Relaxed structures: HfCoNiSi2

In HfCoNiSi2, every Co atom was replaced by Mo, Ru or Pt. Each began in the structure of HfCoNiSi2, and the atoms and the lattice relaxed within its symmetry.

HfCoNiSi2 (I-4m2), spin-polarized, relaxed in r2SCAN (our DFT code):
{"group": "I-4m2", "cell": {"a": 3.734, "c": 9.558}, "sites": [["Co", "2d", 0, 0.5, 0.75], ["Hf", "2a", 0, 0, 0], ["Ni", "2c", 0, 0.5, 0.25], ["Si", "4e", 0, 0, 0.3789]]}

HfCoNiSi2 (I-4m2), spin-polarized, relaxed in rVV10 (VASP):
{"group": "I-4m2", "cell": {"a": 3.751, "c": 9.733}, "sites": [["Co", "2d", 0, 0.5, 0.75], ["Hf", "2a", 0, 0, 0], ["Ni", "2c", 0, 0.5, 0.25], ["Si", "4e", 0, 0, 0.3811]]}

HfCoNiSi2 (I-4m2), spin-polarized, relaxed in GAM (VASP):
{"group": "I-4m2", "cell": {"a": 3.627, "c": 9.743}, "sites": [["Co", "2d", 0, 0.5, 0.75], ["Hf", "2a", 0, 0, 0], ["Ni", "2c", 0, 0.5, 0.25], ["Si", "4e", 0, 0, 0.3843]]}

HfCoNiSi2 (I-4m2), spin-polarized, relaxed in r2SCAN+rVV10 (our DFT code):
{"group": "I-4m2", "cell": {"a": 3.724, "c": 9.543}, "sites": [["Co", "2d", 0, 0.5, 0.75], ["Hf", "2a", 0, 0, 0], ["Ni", "2c", 0, 0.5, 0.25], ["Si", "4e", 0, 0, 0.379]]}

HfCoNiSi2 (I-4m2), spin-polarized, relaxed in HSE06 (our DFT code):
{"group": "I-4m2", "cell": {"a": 3.762, "c": 9.544}, "sites": [["Co", "2d", 0, 0.5, 0.75], ["Hf", "2a", 0, 0, 0], ["Ni", "2c", 0, 0.5, 0.25], ["Si", "4e", 0, 0, 0.3786]]}

HfCoNiSi2 (I-4m2), spin-polarized, relaxed in HSE12 (our DFT code):
{"group": "I-4m2", "cell": {"a": 3.763, "c": 9.545}, "sites": [["Co", "2d", 0, 0.5, 0.75], ["Hf", "2a", 0, 0, 0], ["Ni", "2c", 0, 0.5, 0.25], ["Si", "4e", 0, 0, 0.3788]]}

HfCoNiSi2 (I-4m2), spin-polarized, relaxed in vdW-DF-C09 (SIESTA):
{"group": "I-4m2", "cell": {"a": 3.701, "c": 9.703}, "sites": [["Co", "2d", 0, 0.5, 0.75], ["Hf", "2a", 0, 0, 0], ["Ni", "2c", 0, 0.5, 0.25], ["Si", "4e", 0, 0, 0.3815]]}

HfMoNiSi2 (I-4m2), unstable to distortion according to a learned potential, relaxed in PBEsol (our DFT code):
{"group": "I-4m2", "cell": {"a": 3.758, "c": 10.483}, "sites": [["Hf", "2a", 0, 0, 0], ["Mo", "2d", 0, 0.5, 0.75], ["Ni", "2c", 0, 0.5, 0.25], ["Si", "4e", 0, 0, 0.3908]]}

HfMoNiSi2 (I-4m2), unstable to distortion according to a learned potential, relaxed in rVV10 (VASP):
{"group": "I-4m2", "cell": {"a": 3.819, "c": 10.583}, "sites": [["Hf", "2a", 0, 0, 0], ["Mo", "2d", 0, 0.5, 0.75], ["Ni", "2c", 0, 0.5, 0.25], ["Si", "4e", 0, 0, 0.3912]]}

HfMoNiSi2 (I-4m2), unstable to distortion according to a learned potential, relaxed in GAM (VASP):
{"group": "I-4m2", "cell": {"a": 3.669, "c": 10.662}, "sites": [["Hf", "2a", 0, 0, 0], ["Mo", "2d", 0, 0.5, 0.75], ["Ni", "2c", 0, 0.5, 0.25], ["Si", "4e", 0, 0, 0.3947]]}

HfMoNiSi2 (I-4m2), unstable to distortion according to a learned potential, relaxed in r2SCAN+rVV10 (our DFT code):
{"group": "I-4m2", "cell": {"a": 3.764, "c": 10.499}, "sites": [["Hf", "2a", 0, 0, 0], ["Mo", "2d", 0, 0.5, 0.75], ["Ni", "2c", 0, 0.5, 0.25], ["Si", "4e", 0, 0, 0.391]]}

HfMoNiSi2 (I-4m2), unstable to distortion according to a learned potential, relaxed in HSE06 (our DFT code):
{"group": "I-4m2", "cell": {"a": 3.785, "c": 10.435}, "sites": [["Hf", "2a", 0, 0, 0], ["Mo", "2d", 0, 0.5, 0.75], ["Ni", "2c", 0, 0.5, 0.25], ["Si", "4e", 0, 0, 0.3897]]}

HfMoNiSi2 (I-4m2), unstable to distortion according to a learned potential, relaxed in HSE12 (our DFT code):
{"group": "I-4m2", "cell": {"a": 3.777, "c": 10.43}, "sites": [["Hf", "2a", 0, 0, 0], ["Mo", "2d", 0, 0.5, 0.75], ["Ni", "2c", 0, 0.5, 0.25], ["Si", "4e", 0, 0, 0.3898]]}

HfMoNiSi2 (I-4m2), unstable to distortion according to a learned potential, relaxed in vdW-DF-C09 (SIESTA):
{"group": "I-4m2", "cell": {"a": 3.776, "c": 10.512}, "sites": [["Hf", "2a", 0, 0, 0], ["Mo", "2d", 0, 0.5, 0.75], ["Ni", "2c", 0, 0.5, 0.25], ["Si", "4e", 0, 0, 0.391]]}

HfRuNiSi2 (I-4m2), relaxed in rVV10 (VASP):
{"group": "I-4m2", "cell": {"a": 3.842, "c": 9.987}, "sites": [["Hf", "2a", 0, 0, 0], ["Ni", "2c", 0, 0.5, 0.25], ["Ru", "2d", 0, 0.5, 0.75], ["Si", "4e", 0, 0, 0.3844]]}

HfRuNiSi2 (I-4m2), relaxed in GAM (VASP):
{"group": "I-4m2", "cell": {"a": 3.717, "c": 9.977}, "sites": [["Hf", "2a", 0, 0, 0], ["Ni", "2c", 0, 0.5, 0.25], ["Ru", "2d", 0, 0.5, 0.75], ["Si", "4e", 0, 0, 0.387]]}

HfRuNiSi2 (I-4m2), relaxed in r2SCAN+rVV10 (our DFT code):
{"group": "I-4m2", "cell": {"a": 3.791, "c": 9.852}, "sites": [["Hf", "2a", 0, 0, 0], ["Ni", "2c", 0, 0.5, 0.25], ["Ru", "2d", 0, 0.5, 0.75], ["Si", "4e", 0, 0, 0.3832]]}

HfRuNiSi2 (I-4m2), relaxed in HSE06 (our DFT code):
{"group": "I-4m2", "cell": {"a": 3.797, "c": 9.845}, "sites": [["Hf", "2a", 0, 0, 0], ["Ni", "2c", 0, 0.5, 0.25], ["Ru", "2d", 0, 0.5, 0.75], ["Si", "4e", 0, 0, 0.3825]]}

HfRuNiSi2 (I-4m2), relaxed in HSE12 (our DFT code):
{"group": "I-4m2", "cell": {"a": 3.792, "c": 9.823}, "sites": [["Hf", "2a", 0, 0, 0], ["Ni", "2c", 0, 0.5, 0.25], ["Ru", "2d", 0, 0.5, 0.75], ["Si", "4e", 0, 0, 0.3822]]}

HfRuNiSi2 (I-4m2), relaxed in vdW-DF-C09 (SIESTA):
{"group": "I-4m2", "cell": {"a": 3.8, "c": 9.902}, "sites": [["Hf", "2a", 0, 0, 0], ["Ni", "2c", 0, 0.5, 0.25], ["Ru", "2d", 0, 0.5, 0.75], ["Si", "4e", 0, 0, 0.384]]}

HfPtNiSi2 (I-4m2), relaxed in r2SCAN (our DFT code):
{"group": "I-4m2", "cell": {"a": 3.815, "c": 10.036}, "sites": [["Hf", "2a", 0, 0, 0], ["Ni", "2c", 0, 0.5, 0.25], ["Pt", "2d", 0, 0.5, 0.75], ["Si", "4e", 0, 0, 0.3873]]}

HfPtNiSi2 (I-4m2), relaxed in PBEsol (our DFT code):
{"group": "I-4m2", "cell": {"a": 3.8, "c": 10.021}, "sites": [["Hf", "2a", 0, 0, 0], ["Ni", "2c", 0, 0.5, 0.25], ["Pt", "2d", 0, 0.5, 0.75], ["Si", "4e", 0, 0, 0.3874]]}

HfPtNiSi2 (I-4m2), relaxed in rVV10 (VASP):
{"group": "I-4m2", "cell": {"a": 3.87, "c": 10.126}, "sites": [["Hf", "2a", 0, 0, 0], ["Ni", "2c", 0, 0.5, 0.25], ["Pt", "2d", 0, 0.5, 0.75], ["Si", "4e", 0, 0, 0.388]]}

HfPtNiSi2 (I-4m2), relaxed in GAM (VASP):
{"group": "I-4m2", "cell": {"a": 3.705, "c": 10.271}, "sites": [["Hf", "2a", 0, 0, 0], ["Ni", "2c", 0, 0.5, 0.25], ["Pt", "2d", 0, 0.5, 0.75], ["Si", "4e", 0, 0, 0.3915]]}

HfPtNiSi2 (I-4m2), relaxed in r2SCAN+rVV10 (our DFT code):
{"group": "I-4m2", "cell": {"a": 3.802, "c": 10.03}, "sites": [["Hf", "2a", 0, 0, 0], ["Ni", "2c", 0, 0.5, 0.25], ["Pt", "2d", 0, 0.5, 0.75], ["Si", "4e", 0, 0, 0.3876]]}

HfPtNiSi2 (I-4m2), relaxed in HSE06 (our DFT code):
{"group": "I-4m2", "cell": {"a": 3.814, "c": 10.027}, "sites": [["Hf", "2a", 0, 0, 0], ["Ni", "2c", 0, 0.5, 0.25], ["Pt", "2d", 0, 0.5, 0.75], ["Si", "4e", 0, 0, 0.3871]]}

HfPtNiSi2 (I-4m2), relaxed in HSE12 (our DFT code):
{"group": "I-4m2", "cell": {"a": 3.797, "c": 10.06}, "sites": [["Hf", "2a", 0, 0, 0], ["Ni", "2c", 0, 0.5, 0.25], ["Pt", "2d", 0, 0.5, 0.75], ["Si", "4e", 0, 0, 0.3876]]}

HfPtNiSi2 (I-4m2), relaxed in vdW-DF-C09 (SIESTA):
{"group": "I-4m2", "cell": {"a": 3.806, "c": 10.108}, "sites": [["Hf", "2a", 0, 0, 0], ["Ni", "2c", 0, 0.5, 0.25], ["Pt", "2d", 0, 0.5, 0.75], ["Si", "4e", 0, 0, 0.3884]]}

HfMoNiSi2 (I-4m2), held on the lattice of HfCoNiSi2, relaxed in r2SCAN (our DFT code):
{"group": "I-4m2", "cell": {"a": 3.734, "c": 9.558}, "sites": [["Hf", "2a", 0, 0, 0], ["Mo", "2d", 0, 0.5, 0.75], ["Ni", "2c", 0, 0.5, 0.25], ["Si", "4e", 0, 0, 0.3872]]}

HfMoNiSi2 (I-4m2), held on the lattice of HfCoNiSi2, relaxed in PBEsol (our DFT code):
{"group": "I-4m2", "cell": {"a": 3.688, "c": 9.638}, "sites": [["Hf", "2a", 0, 0, 0], ["Mo", "2d", 0, 0.5, 0.75], ["Ni", "2c", 0, 0.5, 0.25], ["Si", "4e", 0, 0, 0.3887]]}

HfMoNiSi2 (I-4m2), held on the lattice of HfCoNiSi2, relaxed in rVV10 (VASP):
{"group": "I-4m2", "cell": {"a": 3.751, "c": 9.734}, "sites": [["Hf", "2a", 0, 0, 0], ["Mo", "2d", 0, 0.5, 0.75], ["Ni", "2c", 0, 0.5, 0.25], ["Si", "4e", 0, 0, 0.389]]}

HfMoNiSi2 (I-4m2), held on the lattice of HfCoNiSi2, relaxed in GAM (VASP):
{"group": "I-4m2", "cell": {"a": 3.627, "c": 9.743}, "sites": [["Hf", "2a", 0, 0, 0], ["Mo", "2d", 0, 0.5, 0.75], ["Ni", "2c", 0, 0.5, 0.25], ["Si", "4e", 0, 0, 0.3919]]}

HfMoNiSi2 (I-4m2), held on the lattice of HfCoNiSi2, relaxed in r2SCAN+rVV10 (our DFT code):
{"group": "I-4m2", "cell": {"a": 3.724, "c": 9.542}, "sites": [["Hf", "2a", 0, 0, 0], ["Mo", "2d", 0, 0.5, 0.75], ["Ni", "2c", 0, 0.5, 0.25], ["Si", "4e", 0, 0, 0.3873]]}

HfMoNiSi2 (I-4m2), held on the lattice of HfCoNiSi2, relaxed in HSE06 (our DFT code):
{"group": "I-4m2", "cell": {"a": 3.762, "c": 9.544}, "sites": [["Hf", "2a", 0, 0, 0], ["Mo", "2d", 0, 0.5, 0.75], ["Ni", "2c", 0, 0.5, 0.25], ["Si", "4e", 0, 0, 0.386]]}

HfMoNiSi2 (I-4m2), held on the lattice of HfCoNiSi2, relaxed in HSE12 (our DFT code):
{"group": "I-4m2", "cell": {"a": 3.763, "c": 9.545}, "sites": [["Hf", "2a", 0, 0, 0], ["Mo", "2d", 0, 0.5, 0.75], ["Ni", "2c", 0, 0.5, 0.25], ["Si", "4e", 0, 0, 0.386]]}

HfMoNiSi2 (I-4m2), held on the lattice of HfCoNiSi2, relaxed in vdW-DF-C09 (SIESTA):
{"group": "I-4m2", "cell": {"a": 3.701, "c": 9.703}, "sites": [["Hf", "2a", 0, 0, 0], ["Mo", "2d", 0, 0.5, 0.75], ["Ni", "2c", 0, 0.5, 0.25], ["Si", "4e", 0, 0, 0.3891]]}
